Relaxed structures: LiH

A uniaxial stress strained LiH along [111]. Positive strain is tensile. The atoms and the rest of the lattice relaxed, so that the only stress is the imposed one.

LiH (Fm-3m), relaxed in PBEsol+D3(BJ) (Quantum ESPRESSO):
{"group": "Fm-3m", "cell": {"a": 3.876}, "sites": [["H", "4b", 0, 0, 0.5], ["Li", "4a", 0, 0, 0]]}

LiH (Fm-3m), -1.6% uniaxial strain along [111], relaxed in PBEsol (VASP):
{"group": "R-3m", "cell": {"a": 2.812, "c": 6.771}, "sites": [["H", "3b", 0, 0, 0.5], ["Li", "3a", 0, 0, 0]]}

LiH (Fm-3m), -1.6% uniaxial strain along [111], relaxed in PBEsol+D3(BJ) (Quantum ESPRESSO):
{"group": "R-3m", "cell": {"a": 2.743, "c": 6.606}, "sites": [["H", "3b", 0, 0, 0.5], ["Li", "3a", 0, 0, 0]]}

LiH (Fm-3m), -0.8% uniaxial strain along [111], relaxed in PBEsol (VASP):
{"group": "R-3m", "cell": {"a": 2.811, "c": 6.826}, "sites": [["H", "3b", 0, 0, 0.5], ["Li", "3a", 0, 0, 0]]}

LiH (Fm-3m), -0.8% uniaxial strain along [111], relaxed in PBEsol+D3(BJ) (Quantum ESPRESSO):
{"group": "R-3m", "cell": {"a": 2.742, "c": 6.659}, "sites": [["H", "3b", 0, 0, 0.5], ["Li", "3a", 0, 0, 0]]}

LiH (Fm-3m), +0.8% uniaxial strain along [111], relaxed in PBEsol (VASP):
{"group": "R-3m", "cell": {"a": 2.808, "c": 6.936}, "sites": [["H", "3b", 0, 0, 0.5], ["Li", "3a", 0, 0, 0]]}

LiH (Fm-3m), +0.8% uniaxial strain along [111], relaxed in PBEsol+D3(BJ) (Quantum ESPRESSO):
{"group": "R-3m", "cell": {"a": 2.74, "c": 6.767}, "sites": [["H", "3b", 0, 0, 0.5], ["Li", "3a", 0, 0, 0]]}

LiH (Fm-3m), +1.6% uniaxial strain along [111], relaxed in PBEsol (VASP):
{"group": "R-3m", "cell": {"a": 2.808, "c": 6.991}, "sites": [["H", "3b", 0, 0, 0.5], ["Li", "3a", 0, 0, 0]]}

LiH (Fm-3m), +1.6% uniaxial strain along [111], relaxed in PBEsol+D3(BJ) (Quantum ESPRESSO):
{"group": "R-3m", "cell": {"a": 2.739, "c": 6.821}, "sites": [["H", "3b", 0, 0, 0.5], ["Li", "3a", 0, 0, 0]]}

LiH (Fm-3m), +1.6% uniaxial strain along [111], other dimensions held, relaxed in PBEsol (VASP):
{"group": "R-3m", "cell": {"a": 2.809, "c": 6.991}, "sites": [["H", "3b", 0, 0, 0.5], ["Li", "3a", 0, 0, 0]]}

LiH (Fm-3m), +1.6% uniaxial strain along [111], other dimensions held, relaxed in PBEsol+D3(BJ) (Quantum ESPRESSO):
{"group": "R-3m", "cell": {"a": 2.741, "c": 6.821}, "sites": [["H", "3b", 0, 0, 0.5], ["Li", "3a", 0, 0, 0]]}
